Relaxed structures: Ti2Cr2N3

In Ti2Cr2N3, a fraction x of the Cr atoms was replaced by Ta. Every composition used one cell of 14 atoms with 4 of these sites, and the atoms and the lattice relaxed.

Ti2Cr2N3 (Fmmm), relaxed in r2SCAN (VASP):
{"group": "Fmmm", "cell": {"a": 5.838, "b": 5.842, "c": 7.953}, "sites": [["Cr", "8e", 0.25, 0.25, 0], ["N", "4a", 0, 0, 0], ["N", "8f", 0.25, 0.25, 0.25], ["Ti", "8i", 0, 0, 0.2495]]}

Ti2Cr2N3 (Fmmm), relaxed in PBEsol (VASP):
{"group": "Fmmm", "cell": {"a": 5.798, "b": 5.801, "c": 7.868}, "sites": [["Cr", "8e", 0.25, 0.25, 0], ["N", "4a", 0, 0, 0], ["N", "8f", 0.25, 0.25, 0.25], ["Ti", "8i", 0, 0, 0.2499]]}

Ti2TaCrN3 (C2/m), spin-polarized, relaxed in r2SCAN (VASP):
{"group": "C2/m", "cell": {"a": 6.003, "b": 8.306, "c": 4.236, "beta": 134.87}, "sites": [["Cr", "2c", 0, 0, 0.5], ["N", "2a", 0, 0, 0], ["N", "4h", 0, 0.2453, 0.5], ["Ta", "2d", 0, 0.5, 0.5], ["Ti", "4g", 0, 0.2483, 0]]}

Ti2TaCrN3 (C2/m), spin-polarized, relaxed in PBEsol (VASP):
{"group": "C2/m", "cell": {"a": 5.922, "b": 8.206, "c": 4.16, "beta": 134.6}, "sites": [["Cr", "2c", 0, 0, 0.5], ["N", "2a", 0, 0, 0], ["N", "4h", 0, 0.2439, 0.5], ["Ta", "2d", 0, 0.5, 0.5], ["Ti", "4g", 0, 0.2456, 0]]}

Ti4Ta3CrN6 (C2/m), relaxed in PBEsol (VASP):
{"group": "C2/m", "cell": {"a": 5.959, "b": 8.387, "c": 5.983, "beta": 90.63}, "sites": [["Cr", "2a", 0, 0, 0], ["N", "4g", 0, 0.2442, 0], ["N", "4h", 0, 0.2492, 0.5], ["N", "4i", 0.241, 0, 0.2409], ["Ta", "2b", 0, 0.5, 0], ["Ta", "2c", 0, 0, 0.5], ["Ta", "2d", 0, 0.5, 0.5], ["Ti", "8j", 0.2489, 0.2437, 0.2451]]}

Ti2Ta2N3 (Fmmm), relaxed in r2SCAN (VASP):
{"group": "Fmmm", "cell": {"a": 6.085, "b": 6.094, "c": 8.516}, "sites": [["N", "4a", 0, 0, 0], ["N", "8f", 0.25, 0.25, 0.25], ["Ta", "8e", 0.25, 0.25, 0], ["Ti", "8i", 0, 0, 0.2493]]}

Ti2Ta2N3 (Fmmm), relaxed in PBEsol (VASP):
{"group": "Fmmm", "cell": {"a": 6.042, "b": 6.043, "c": 8.492}, "sites": [["N", "4a", 0, 0, 0], ["N", "8f", 0.25, 0.25, 0.25], ["Ta", "8e", 0.25, 0.25, 0], ["Ti", "8i", 0, 0, 0.2442]]}
